LiInAs (P-3m1)

This crystal was modelled from LiInP (P-3m1) by replacing P by As.

The geometry is from r2SCAN (VASP, 520 eV cutoff) under symmetry constraints. Single-point runs followed with the hybrid HSE06 (VASP). Values from PBEsol (Quantum ESPRESSO) follow a separate relaxation.

Computing times, on virtual CPUs of a shared Intel Xeon server
Method | k-points | One run
r2SCAN (VASP) | 7×7×3 | not given
PBEsol (Quantum ESPRESSO) | 7×7×3 | 2.4 min on 1 CPU
r2SCAN+rVV10 (VASP) | 7×7×3 | not given
HSE06 (VASP) | 4×4×2 | not given
HSE12 (VASP) | 4×4×2 | not given
One run is the wall time to compute the 6-atom cell from scratch, at fixed geometry with those k-points, plus any analysis of its bands, orbitals and charges, which differs between methods.

A mobility here is the drift mobility that phonons alone allow, with no impurities, defects or alloy disorder; a Hall mobility can be 0.6 to 2 times that. It is from the Boltzmann equation at the r2SCAN geometry, with bands fitted to a separate HSE06 run and spin–orbit coupling added. The phonons and couplings are PBEsol's, as the program for them takes no meta-GGA. The phonons are adjusted to match the speeds of sound and zone-centre vibrations of r2SCAN (VASP), and PBEsol's permittivity is lowered by a rule tuned to measured ones. In tests with r2SCAN the mobility was 0.7 to 1.2 times the highest measured one for the purest crystals (Si, Ge, GaAs and InP). Across 33 crystals this ratio was typically 1.3, as it was with PBEsol, and between 0.8 and 5 in four cases out of five. A change of under about 10% can be numerical.

The crystal is trigonal (P-3m1). Its primitive cell in extended XYZ format, in Å:
6
Lattice="4.209 0 0 -2.1045 3.6451 0 0 0 8.9248" pbc="T T T"
Li 0 2.43 0.845
Li 2.105 1.215 8.08
As 0 2.43 7.094
As 2.105 1.215 1.83
In 0 0 3.065
In 0 0 5.86

Band gap (eV): r2SCAN gives 0.29, HSE06 gives 0.48, PBEsol gives 0.00
Formation energy (eV/atom): r2SCAN gives −0.582, PBEsol gives −0.414
Volume per atom (Å³): r2SCAN gives 22.82, PBEsol gives 22.53
Electron mobility at 300 K (mean over directions), in cm²/(V s): r2SCAN gives 3105

The r2SCAN gap is so narrow that the bands may be crossed or inverted.

At 0 K, r2SCAN finds no imaginary vibration at the zone centre.